Relaxed structures: CsKNa2Te2

In CsKNa2Te2, one Na atom in 8 was replaced by Hg or Pb. All runs used one cell of 24 atoms, in which the atoms and the lattice relaxed.

CsKNa2Te2 (C2/m), relaxed in PBEsol (VASP):
{"group": "C2/m", "cell": {"a": 9.261, "b": 5.347, "c": 8.814, "beta": 90.01}, "sites": [["Cs", "2a", 0, 0, 0], ["K", "2c", 0, 0, 0.5], ["Na", "4i", 0.1668, 0.5, 0.6653], ["Te", "4i", 0.1666, 0.5, 0.286]]}

CsKNa2Te2 (C2/m), relaxed in N12 (VASP):
{"group": "C2/m", "cell": {"a": 9.308, "b": 5.375, "c": 9.019, "beta": 90.05}, "sites": [["Cs", "2a", 0, 0, 0], ["K", "2c", 0, 0, 0.5], ["Na", "4i", 0.1663, 0.5, 0.3399], ["Te", "4i", 0.167, 0.5, 0.7108]]}

Hg substituting for Na in CsKNa2Te2 (C2/m), 1 in 8, spin-polarized, relaxed in PBEsol (VASP):
24
Lattice="-5.3394 -0.0003 -8.8429 5.3394 -0.0003 -8.8429 5.3394 -9.246 -0.0003" pbc="T T T"
Na 2.638 -1.561 -14.666
K 5.339 -9.126 -13.295
K 2.775 -4.683 -13.291
Na 0 -3.081 -11.925
Na 2.672 -7.704 -11.739
Na 8.007 -7.704 -11.739
Na 5.339 -3.083 -11.685
Te 0 -6.157 -11.407
Te -2.662 -1.544 -11.378
Te 2.662 -1.544 -11.378
Te 5.339 -6.167 -11.3
Cs 0 -0.033 -8.881
Cs 0 -9.197 -8.805
Cs -2.601 -4.633 -8.823
Cs 2.601 -4.633 -8.823
Te 2.699 -7.727 -6.326
Te 7.979 -7.727 -6.326
Te 5.339 -3.076 -6.339
Te 0 -3.043 -6.31
Hg 0 -6.164 -6.145
Na 5.339 -6.126 -5.868
Na 2.701 -1.561 -5.823
K 2.564 -4.683 -4.448
K 0 -0.002 -4.357

Hg substituting for Na in CsKNa2Te2 (C2/m), 1 in 8, spin-polarized, relaxed in N12 (VASP):
24
Lattice="-5.3643 -0.0023 -9.075 5.3643 -0.0023 -9.075 5.3643 -9.2903 -0.0024" pbc="T T T"
Cs 5.364 -9.28 -18.112
Na 2.647 -1.572 -14.998
K 5.364 -9.116 -13.655
K 2.828 -4.744 -13.65
Na 0 -3.1 -12.284
Na 2.686 -7.748 -12.032
Na 8.042 -7.748 -12.032
Na 5.364 -3.105 -12.045
Te 0 -6.191 -11.719
Te -2.676 -1.558 -11.708
Te 2.676 -1.558 -11.708
Te 5.364 -6.198 -11.562
Cs -2.642 -4.631 -9.065
Cs 2.642 -4.631 -9.065
Cs 0 -0.044 -9.105
Te 2.738 -7.779 -6.47
Te 7.991 -7.779 -6.47
Hg 0 -6.191 -6.474
Te 5.364 -3.09 -6.461
Te 0 -3.028 -6.444
Na 5.364 -6.15 -5.976
Na 2.717 -1.569 -5.923
K 2.536 -4.742 -4.575
K 5.364 -9.284 -4.45

Hg substituting for Na in CsKNa2Te2 (C2/m), 1 in 8, spin-polarized, relaxed in r2SCAN (VASP):
24
Lattice="-5.3743 0.0046 -9.067 5.3743 0.0046 -9.067 5.3743 -9.3093 0.0049" pbc="T T T"
Cs 5.374 -9.285 -18.092
Na 2.653 -1.568 -14.991
K 5.374 -9.133 -13.636
K 2.834 -4.734 -13.637
Na 0 -3.087 -12.251
Na 2.689 -7.742 -12.028
Na 8.06 -7.742 -12.028
Na 5.374 -3.093 -12.02
Te 0 -6.189 -11.702
Te -2.682 -1.546 -11.695
Te 2.682 -1.546 -11.695
Te 5.374 -6.197 -11.549
Cs 0 -0.033 -9.096
Cs -2.644 -4.647 -9.044
Cs 2.644 -4.647 -9.044
Hg 0 -6.21 -6.517
Te 2.753 -7.799 -6.45
Te 7.996 -7.799 -6.45
Te 5.374 -3.097 -6.444
Te 0 -3.027 -6.434
Na 5.374 -6.163 -5.937
Na 2.721 -1.572 -5.924
K 2.541 -4.739 -4.57
K 5.374 -9.306 -4.445

Pb substituting for Na in CsKNa2Te2 (C2/m), 1 in 8, spin-polarized, relaxed in PBEsol (VASP):
24
Lattice="-5.3239 0.0066 -9.0546 5.3239 0.0066 -9.0546 5.3239 -9.2395 0.0069" pbc="T T T"
Na 2.61 -1.561 -14.948
K 2.82 -4.734 -13.561
K 5.324 -9.016 -13.541
Na 0 -3.066 -12.272
Na 5.324 -3.074 -11.996
Na 2.661 -7.685 -11.901
Na 7.987 -7.685 -11.901
Te 0 -6.134 -11.726
Te -2.654 -1.532 -11.673
Te 2.654 -1.532 -11.673
Te 5.324 -6.148 -11.38
Cs -2.65 -4.542 -9.089
Cs 2.65 -4.542 -9.089
Cs 5.324 -0.06 -9.082
Cs 0 -0.054 -9.047
Pb 0 -6.163 -6.751
Te 2.712 -7.749 -6.456
Te 7.936 -7.749 -6.456
Te 5.324 -3.064 -6.464
Te 0 -3.001 -6.406
Na 5.324 -6.101 -6.003
Na 2.714 -1.568 -5.893
K 5.324 -9.209 -4.468
K 2.503 -4.741 -4.506

Pb substituting for Na in CsKNa2Te2 (C2/m), 1 in 8, spin-polarized, relaxed in N12 (VASP):
24
Lattice="-5.3457 0.0039 -9.27 5.3457 0.0039 -9.27 5.3457 -9.2766 0.0042" pbc="T T T"
Na 2.616 -1.571 -15.26
K 5.346 -9.027 -13.871
K 2.843 -4.776 -13.896
Na 0 -3.083 -12.583
Na 5.346 -3.09 -12.33
Na 2.669 -7.726 -12.186
Na 8.022 -7.726 -12.186
Te 0 -6.167 -12.033
Te -2.668 -1.543 -11.977
Te 2.668 -1.543 -11.977
Te 5.346 -6.178 -11.677
Cs -2.67 -4.553 -9.313
Cs 2.67 -4.553 -9.313
Cs 0 -0.051 -9.262
Cs 5.346 -0.077 -9.294
Pb 0 -6.189 -6.923
Te 2.721 -7.78 -6.596
Te 7.971 -7.78 -6.596
Te 5.346 -3.076 -6.579
Te 0 -3.015 -6.533
Na 5.346 -6.123 -6.123
Na 2.73 -1.574 -5.99
K 5.346 -9.241 -4.578
K 2.503 -4.78 -4.626

Pb substituting for Na in CsKNa2Te2 (C2/m), 1 in 8, spin-polarized, relaxed in r2SCAN (VASP):
24
Lattice="-5.3587 0.0043 -9.2843 5.3587 0.0043 -9.2843 5.3587 -9.2989 0.0047" pbc="T T T"
Na 2.624 -1.568 -15.286
K 5.359 -9.056 -13.893
K 2.843 -4.78 -13.917
Na 0 -3.081 -12.626
Na 5.359 -3.112 -12.356
Na 2.679 -7.736 -12.203
Na 8.039 -7.736 -12.203
Te 0 -6.174 -12.053
Te -2.673 -1.544 -12.003
Te 2.673 -1.544 -12.003
Te 5.359 -6.189 -11.689
Cs -2.674 -4.559 -9.318
Cs 2.674 -4.559 -9.318
Cs 0 -0.059 -9.279
Cs 5.359 -0.082 -9.313
Pb 0 -6.206 -6.925
Te 2.746 -7.811 -6.613
Te 7.971 -7.811 -6.613
Te 5.359 -3.09 -6.584
Te 0 -3.003 -6.54
Na 5.359 -6.153 -6.103
Na 2.735 -1.573 -6.001
K 5.359 -9.269 -4.582
K 2.516 -4.784 -4.633
